Crystal record: Ga3Al2As4Bi (R3m)

This crystal was derived from Ga3Al2As4Sb (R3m; itself made from GaAs by substitution) by replacing Sb by Bi.

The geometry is from PBE (our DFT code, 420 eV cutoff) under symmetry constraints. Values from the machine-learned potential PET-OMat-S, r2SCAN+D4 (our DFT code) and LDA (VASP) follow a separate relaxation.

Computing times, on virtual CPUs of a shared Intel Xeon (Granite Rapids) server
Method | k-points | One run
PBE (our DFT code) | 7×7×2 | 2.3 min on 1 CPU
LDA (VASP) | 7×7×2 | not given
r2SCAN+D4 (our DFT code) | 7×7×2 | 1.8 min on 1 CPU
HSE06 (VASP) | 4×4×1 | not given
PET-OMat-S | n/a | under 1 s on 1 CPU
One run is the wall time to compute the 10-atom cell from scratch, at fixed geometry with those k-points, plus any analysis of its bands, orbitals and charges, which differs between methods.

The crystal is trigonal (R3m). Its primitive cell in POSCAR format:
Ga3Al2As4Bi
1.0
2.0761 3.5957 -0.0001
-2.0761 3.5957 -0.0001
0 -2.3977 17.0245
Al Ga As Bi
2 3 4 1
Direct
0.2026 0.2026 0.6078
0.8051 0.8051 0.4154
0.9975 0.9975 0.9925
0.6001 0.6001 0.8002
0.3944 0.3944 0.1834
0.9487 0.9487 0.846
0.551 0.551 0.6529
0.1536 0.1536 0.4609
0.3462 0.3462 0.0386
0.7507 0.7507 0.2522

At 0 K, PBE finds no imaginary vibration at the zone centre.

Property | Method and value
Formation energy (eV/atom) | PBE gives −0.280, PET-OMat-S gives −0.265, r2SCAN+D4 gives −0.365, LDA gives −0.247
Volume per atom (Å³) | PBE gives 25.42, PET-OMat-S gives 25.47, r2SCAN+D4 gives 24.22, LDA gives 23.93
Bulk modulus (GPa) | PBE gives 56, PET-OMat-S gives 55
Highest TO phonon at Γ (cm⁻¹) | PBE gives 340, PET-OMat-S gives 340

It has no band gap in PBE. mBJ in the program VASP has no result, as it failed a test of convergence. The hybrid HSE06+D3(BJ) in our DFT code has no result, as its electronic state failed the program's own checks.